Relaxed structures: Ti4IrRh

One point defect at a time was put into Ti4IrRh: Ti vacancy (next to 1 Ir, 4 Rh and 9 Ti); Rh-on-Ir antisite. The perfect cell has 24 atoms. Its lattice was held, and the atoms relaxed.

A neutral Ti vacancy (next to 1 Ir, 4 Rh and 9 Ti) in Ti4IrRh (P4/mmm), 24-atom cell, relaxed in r2SCAN (our DFT code):
{"group": "I4mm", "cell": {"a": 6.11, "c": 19.577}, "sites": [["Ir", "2a", 0, 0, 0.501], ["Ir", "2a", 0, 0, 0.9973], ["Ir", "4b", 0, 0.5, 0.498], ["Rh", "8c", 0.2492, 0.2492, 0.2519], ["Ti", "2a", 0, 0, 0.1731], ["Ti", "2a", 0, 0, 0.673], ["Ti", "2a", 0, 0, 0.8323], ["Ti", "4b", 0, 0.5, 0.1701], ["Ti", "4b", 0, 0.5, 0.3272], ["Ti", "8c", 0.246, 0.246, 0.4173], ["Ti", "8c", 0.2492, 0.2492, 0.0811]]}

A neutral Ti vacancy (next to 1 Ir, 4 Rh and 9 Ti) in Ti4IrRh (P4/mmm), 24-atom cell, relaxed in PBEsol (Quantum ESPRESSO):
{"group": "I4mm", "cell": {"a": 6.076, "c": 19.334}, "sites": [["Ir", "2a", 0, 0, 0.5016], ["Ir", "2a", 0, 0, 0.9973], ["Ir", "4b", 0, 0.5, 0.4979], ["Rh", "8c", 0.2488, 0.2488, 0.2519], ["Ti", "2a", 0, 0, 0.1729], ["Ti", "2a", 0, 0, 0.6728], ["Ti", "2a", 0, 0, 0.8325], ["Ti", "4b", 0, 0.5, 0.1698], ["Ti", "4b", 0, 0.5, 0.3279], ["Ti", "8c", 0.2456, 0.2456, 0.4169], ["Ti", "8c", 0.2491, 0.2491, 0.0814]]}

A neutral Rh-on-Ir antisite in Ti4IrRh (P4/mmm), 24-atom cell, relaxed in r2SCAN (our DFT code):
{"group": "I4/mmm", "cell": {"a": 6.11, "c": 19.577}, "sites": [["Ir", "2a", 0, 0, 0], ["Ir", "4c", 0, 0.5, 0], ["Rh", "2b", 0, 0, 0.5], ["Rh", "8f", 0.25, 0.25, 0.25], ["Ti", "4e", 0, 0, 0.169], ["Ti", "4e", 0, 0, 0.3302], ["Ti", "8g", 0, 0.5, 0.1691], ["Ti", "16m", 0.2499, 0.2499, 0.419]]}

A neutral Rh-on-Ir antisite in Ti4IrRh (P4/mmm), 24-atom cell, relaxed in PBEsol (Quantum ESPRESSO):
{"group": "I4/mmm", "cell": {"a": 6.076, "c": 19.334}, "sites": [["Ir", "2a", 0, 0, 0], ["Ir", "4c", 0, 0.5, 0], ["Rh", "2b", 0, 0, 0.5], ["Rh", "8f", 0.25, 0.25, 0.25], ["Ti", "4e", 0, 0, 0.1687], ["Ti", "4e", 0, 0, 0.3305], ["Ti", "8g", 0, 0.5, 0.1689], ["Ti", "16m", 0.2498, 0.2498, 0.4187]]}
